Relaxed structures: HfZr2MoC4

Films of HfZr2MoC4 with (11-20) faces were cut to different thicknesses. Each has the bulk's composition, and bare surfaces. The in-plane lattice was held at the bulk's, and all atoms relaxed.

The (11-20) surface of HfZr2MoC4 (R3m), 4.8 Å film, relaxed in r2SCAN:
24
Lattice="10.7651 -0.0027 0 -0.9811 5.547 0 0 0 16.2258" pbc="T T F"
C 2.35 1.168 6.451
Zr 6.361 2.07 6.54
C 7.34 4.164 6.504
C 4.311 5.455 6.507
Zr 9.386 0.718 6.562
C -0.3 2.867 6.572
Hf 3.338 3.459 6.59
Mo 0.538 4.96 6.809
C 0.05 0.102 8.113
Hf 3.925 0.657 8.113
C 7.864 1.397 8.113
Mo 0.864 2.206 8.113
C 4.816 2.74 8.113
Zr 8.801 3.517 8.113
C 1.935 4.125 8.113
Zr 5.867 4.838 8.113
Mo 0.538 4.96 9.416
Hf 3.338 3.459 9.635
Zr 9.386 0.718 9.663
Zr 6.361 2.07 9.686
C -0.3 2.867 9.654
C 7.34 4.164 9.722
C 4.311 5.455 9.718
C 2.35 1.168 9.774

The (11-20) surface of HfZr2MoC4 (R3m), 4.8 Å film, relaxed in PBEsol:
24
Lattice="10.69 -0.0008 0 -0.9733 5.5025 0 0 0 16.2258" pbc="T T F"
C 2.318 1.195 6.496
C 7.294 4.151 6.513
C 4.296 5.426 6.514
Zr 9.328 0.726 6.573
Zr 6.314 2.052 6.55
C -0.304 2.89 6.554
Hf 3.304 3.406 6.598
Mo 0.516 4.865 6.813
C 0.052 0.08 8.113
Hf 3.889 0.645 8.113
C 7.811 1.393 8.113
Mo 0.914 2.129 8.113
C 4.791 2.718 8.113
Zr 8.749 3.493 8.113
C 1.916 4.087 8.113
Zr 5.825 4.805 8.113
Mo 0.516 4.865 9.413
Hf 3.304 3.406 9.628
Zr 9.328 0.726 9.653
C 2.318 1.195 9.73
Zr 6.314 2.052 9.675
C -0.304 2.89 9.672
C 7.294 4.151 9.713
C 4.296 5.426 9.712

The (11-20) surface of HfZr2MoC4 (R3m), 6.5 Å film, relaxed in r2SCAN:
32
Lattice="10.7651 -0.0027 0 -0.9811 5.547 0 0 0 17.8386" pbc="T T F"
Zr 9.35 0.626 6.535
Zr 6.341 2.068 6.531
C 7.393 4.178 6.523
C 4.323 5.498 6.539
C 2.276 1.212 6.587
C -0.266 2.99 6.575
Hf 3.351 3.512 6.597
Mo 0.506 4.869 6.962
C 7.848 1.385 7.944
Mo 0.976 2.081 7.891
Hf 3.904 0.675 8.041
C 4.842 2.753 7.963
Zr 8.825 3.482 8.041
Zr 5.865 4.845 7.983
C 0.038 0.062 8.089
C 1.936 4.119 8.119
C 2.427 1.346 9.719
C -0.453 2.836 9.75
Zr 9.316 0.709 9.797
Hf 3.413 3.448 9.798
Zr 6.356 2.071 9.856
C 7.358 4.159 9.895
Mo 0.485 4.855 9.948
C 4.351 5.527 9.875
Mo 0.996 2.095 10.877
Hf 3.841 0.738 11.242
C 0.225 0.217 11.264
C 7.883 1.405 11.316
C 4.813 2.725 11.299
Zr 8.859 3.4 11.304
C 1.786 3.986 11.252
Zr 5.851 4.841 11.307

The (11-20) surface of HfZr2MoC4 (R3m), 6.5 Å film, relaxed in PBEsol:
32
Lattice="10.69 -0.0008 0 -0.9733 5.5025 0 0 0 17.8386" pbc="T T F"
Zr 6.299 2.053 6.546
C 7.341 4.148 6.533
C 4.297 5.458 6.546
Zr 9.302 0.635 6.558
C 2.252 1.201 6.599
C -0.263 2.966 6.589
Hf 3.314 3.474 6.611
Mo 0.502 4.83 6.962
C 7.794 1.377 7.967
Mo 0.97 2.068 7.963
C 4.811 2.732 7.983
Zr 5.826 4.807 8.002
C 0.036 0.055 8.118
Hf 3.878 0.667 8.058
Zr 8.761 3.457 8.058
C 1.922 4.088 8.144
C 2.409 1.337 9.694
C -0.45 2.807 9.721
Zr 9.248 0.706 9.781
Zr 6.313 2.056 9.837
Hf 3.392 3.418 9.78
C 7.308 4.128 9.872
Mo 0.483 4.82 9.875
C 4.325 5.483 9.855
Mo 0.988 2.079 10.877
C 0.224 0.215 11.249
Hf 3.801 0.722 11.228
C 1.765 3.952 11.24
C 7.827 1.396 11.305
C 4.783 2.706 11.293
Zr 8.816 3.386 11.281
Zr 5.812 4.804 11.292

The (11-20) surface of HfZr2MoC4 (R3m), 8.1 Å film, relaxed in r2SCAN:
40
Lattice="10.7651 -0.0027 0 -0.9811 5.547 0 0 0 19.4515" pbc="T T F"
Zr 9.335 0.597 6.5
C 2.29 1.211 6.528
Zr 6.331 2.051 6.5
C 7.42 4.176 6.469
C 4.305 5.47 6.487
C -0.169 2.952 6.574
Hf 3.301 3.494 6.6
Mo 0.526 5.016 6.915
C 7.841 1.381 7.951
Mo 0.837 2.181 7.997
C 4.833 2.733 7.976
Zr 5.857 4.831 8.027
C 0.058 0.077 8.097
Hf 3.934 0.663 8.092
Zr 8.802 3.488 8.054
C 1.931 4.147 8.133
Zr 9.348 0.727 9.726
C 2.409 1.299 9.726
Zr 6.375 2.059 9.726
C -0.401 2.791 9.726
Hf 3.36 3.389 9.726
C 7.365 4.132 9.726
Mo 0.584 4.829 9.726
C 4.371 5.503 9.726
C 1.931 4.147 11.319
C 0.058 0.077 11.355
Hf 3.934 0.663 11.36
Zr 8.802 3.488 11.397
Zr 5.857 4.831 11.425
C 7.841 1.381 11.5
Mo 0.837 2.181 11.455
C 4.833 2.733 11.475
Mo 0.526 5.016 12.537
C 2.29 1.211 12.924
C -0.169 2.952 12.878
Hf 3.301 3.494 12.852
Zr 9.335 0.597 12.952
Zr 6.331 2.051 12.952
C 7.42 4.176 12.983
C 4.305 5.47 12.964

The (11-20) surface of HfZr2MoC4 (R3m), 8.1 Å film, relaxed in PBEsol:
40
Lattice="10.69 -0.0008 0 -0.9733 5.5025 0 0 0 19.4515" pbc="T T F"
Zr 6.293 2.045 6.522
C 7.362 4.155 6.49
C 4.273 5.439 6.505
Zr 9.314 0.635 6.554
C 2.264 1.193 6.552
C -0.19 2.933 6.593
Hf 3.274 3.453 6.619
Mo 0.517 4.906 6.941
C 7.792 1.378 7.974
C 4.801 2.721 7.996
Zr 5.821 4.8 8.035
C 0.058 0.056 8.137
Hf 3.898 0.661 8.1
Mo 0.885 2.124 8.067
Zr 8.746 3.462 8.069
C 1.911 4.113 8.161
Zr 9.266 0.723 9.726
C 2.363 1.325 9.726
Zr 6.323 2.049 9.726
C -0.398 2.769 9.726
Hf 3.353 3.378 9.726
C 7.305 4.116 9.726
Mo 0.536 4.811 9.726
C 4.339 5.471 9.726
C 0.058 0.056 11.314
C 1.911 4.113 11.291
Hf 3.898 0.661 11.351
Mo 0.885 2.124 11.384
Zr 8.746 3.462 11.382
Zr 5.821 4.8 11.417
C 7.792 1.378 11.478
C 4.801 2.721 11.455
Mo 0.517 4.906 12.51
Hf 3.274 3.453 12.833
Zr 9.314 0.635 12.897
C 2.264 1.193 12.9
Zr 6.293 2.045 12.93
C -0.19 2.933 12.858
C 4.273 5.439 12.947
C 7.362 4.155 12.961
